Relaxed structures: Ti2NbAl5

In Ti2NbAl5, one Al atom in 25 (next to 8 Al and 4 Nb) was replaced by Zn, Ga or In. All runs used one cell of 40 atoms, in which the atoms and the lattice relaxed.

Ti2NbAl5 (I4/mmm), relaxed in r2SCAN+rVV10+SOC:
{"group": "I4/mmm", "cell": {"a": 3.926, "c": 16.39}, "sites": [["Al", "2b", 0, 0, 0.5], ["Al", "8g", 0, 0.5, 0.1273], ["Nb", "2a", 0, 0, 0], ["Ti", "4e", 0, 0, 0.2446]]}

Zn substituting for Al (next to 8 Al and 4 Nb) in Ti2NbAl5 (I4/mmm), 1 in 25, relaxed in r2SCAN:
{"group": "I4/m", "cell": {"a": 8.802, "c": 16.359}, "sites": [["Al", "8g", 0, 0.5, 0.1272], ["Al", "8h", 0.1013, 0.6999, 0], ["Al", "16i", 0.0999, 0.2001, 0.1273], ["Al", "16i", 0.0999, 0.1994, 0.3736], ["Nb", "2a", 0, 0, 0], ["Nb", "8h", 0.1006, 0.6979, 0.5], ["Ti", "4e", 0, 0, 0.2441], ["Ti", "16i", 0.0996, 0.7005, 0.256], ["Zn", "2b", 0, 0, 0.5]]}

Zn substituting for Al (next to 8 Al and 4 Nb) in Ti2NbAl5 (I4/mmm), 1 in 25, relaxed in PBEsol:
{"group": "I4/m", "cell": {"a": 8.759, "c": 16.315}, "sites": [["Al", "8g", 0, 0.5, 0.1275], ["Al", "8h", 0.1013, 0.6999, 0], ["Al", "16i", 0.0998, 0.1992, 0.3734], ["Al", "16i", 0.0999, 0.2001, 0.1276], ["Nb", "2a", 0, 0, 0], ["Nb", "8h", 0.1006, 0.6979, 0.5], ["Ti", "4e", 0, 0, 0.2442], ["Ti", "16i", 0.0996, 0.7005, 0.2559], ["Zn", "2b", 0, 0, 0.5]]}

Zn substituting for Al (next to 8 Al and 4 Nb) in Ti2NbAl5 (I4/mmm), 1 in 25, relaxed in r2SCAN+rVV10+SOC:
{"group": "I4/m", "cell": {"a": 8.786, "c": 16.332}, "sites": [["Al", "8g", 0, 0.5, 0.1272], ["Al", "8h", 0.1013, 0.6999, 0.5], ["Al", "16i", 0.0999, 0.1994, 0.1264], ["Al", "16i", 0.0999, 0.2001, 0.3727], ["Nb", "2b", 0, 0, 0.5], ["Nb", "8h", 0.1006, 0.698, 0], ["Ti", "4e", 0, 0, 0.2559], ["Ti", "16i", 0.0996, 0.7005, 0.244], ["Zn", "2a", 0, 0, 0]]}

Ga substituting for Al (next to 8 Al and 4 Nb) in Ti2NbAl5 (I4/mmm), 1 in 25, relaxed in r2SCAN:
{"group": "I4/m", "cell": {"a": 8.793, "c": 16.418}, "sites": [["Al", "8g", 0, 0.5, 0.1271], ["Al", "8h", 0.1003, 0.6999, 0], ["Al", "16i", 0.0999, 0.2003, 0.1271], ["Al", "16i", 0.1004, 0.2006, 0.3723], ["Ga", "2b", 0, 0, 0.5], ["Nb", "2a", 0, 0, 0], ["Nb", "8h", 0.0994, 0.7013, 0.5], ["Ti", "4e", 0, 0, 0.2442], ["Ti", "16i", 0.0997, 0.7003, 0.2554]]}

Ga substituting for Al (next to 8 Al and 4 Nb) in Ti2NbAl5 (I4/mmm), 1 in 25, relaxed in PBEsol:
{"group": "I4/m", "cell": {"a": 8.749, "c": 16.379}, "sites": [["Al", "8g", 0, 0.5, 0.1275], ["Al", "8h", 0.1002, 0.6999, 0], ["Al", "16i", 0.1, 0.2003, 0.1275], ["Al", "16i", 0.1003, 0.2004, 0.372], ["Ga", "2b", 0, 0, 0.5], ["Nb", "2a", 0, 0, 0], ["Nb", "8h", 0.0995, 0.7014, 0.5], ["Ti", "4e", 0, 0, 0.2444], ["Ti", "16i", 0.0997, 0.7003, 0.2552]]}

Ga substituting for Al (next to 8 Al and 4 Nb) in Ti2NbAl5 (I4/mmm), 1 in 25, relaxed in r2SCAN+rVV10+SOC:
{"group": "I4/m", "cell": {"a": 8.778, "c": 16.388}, "sites": [["Al", "8g", 0, 0.5, 0.1271], ["Al", "8h", 0.1003, 0.6999, 0], ["Al", "16i", 0.0999, 0.2003, 0.1271], ["Al", "16i", 0.1004, 0.2005, 0.3723], ["Ga", "2b", 0, 0, 0.5], ["Nb", "2a", 0, 0, 0], ["Nb", "8h", 0.0994, 0.7013, 0.5], ["Ti", "4e", 0, 0, 0.2443], ["Ti", "16i", 0.0997, 0.7003, 0.2554]]}

In substituting for Al (next to 8 Al and 4 Nb) in Ti2NbAl5 (I4/mmm), 1 in 25, relaxed in r2SCAN:
{"group": "I4/m", "cell": {"a": 8.845, "c": 16.415}, "sites": [["Al", "8g", 0, 0.5, 0.1275], ["Al", "8h", 0.1022, 0.7012, 0], ["Al", "16i", 0.0985, 0.2, 0.1278], ["Al", "16i", 0.1024, 0.2036, 0.3714], ["In", "2b", 0, 0, 0.5], ["Nb", "2a", 0, 0, 0], ["Nb", "8h", 0.1018, 0.6928, 0.5], ["Ti", "4e", 0, 0, 0.245], ["Ti", "16i", 0.0997, 0.6998, 0.2558]]}

In substituting for Al (next to 8 Al and 4 Nb) in Ti2NbAl5 (I4/mmm), 1 in 25, relaxed in PBEsol:
{"group": "I4/m", "cell": {"a": 8.801, "c": 16.37}, "sites": [["Al", "8g", 0, 0.5, 0.1278], ["Al", "8h", 0.1027, 0.7013, 0], ["Al", "16i", 0.0984, 0.2, 0.1281], ["Al", "16i", 0.1022, 0.2031, 0.3712], ["In", "2b", 0, 0, 0.5], ["Nb", "2a", 0, 0, 0], ["Nb", "8h", 0.1018, 0.6921, 0.5], ["Ti", "4e", 0, 0, 0.2452], ["Ti", "16i", 0.0997, 0.6997, 0.2557]]}
